Relaxed structures: Mo2S3Se

The S and Se atoms of Mo2S3Se were arranged in different patterns on the sites that they share. All patterns used one cell of 12 atoms with 8 of these sites, and the atoms and the lattice relaxed.

Mo2S3Se (Pmn21), relaxed in PBE+D3(BJ) (GPAW):
{"group": "Pmn2_1", "cell": {"a": 3.179, "b": 12.279, "c": 5.5}, "sites": [["Mo", "2a", 0, 0.0001, 0.6663], ["Mo", "2a", 0, 0.4997, 0.3334], ["S", "2a", 0, 0.3731, 0.6677], ["S", "2a", 0, 0.6267, 0.6658], ["S", "2a", 0, 0.8748, 0.3333], ["Se", "2a", 0, 0.1406, 0.3326]]}
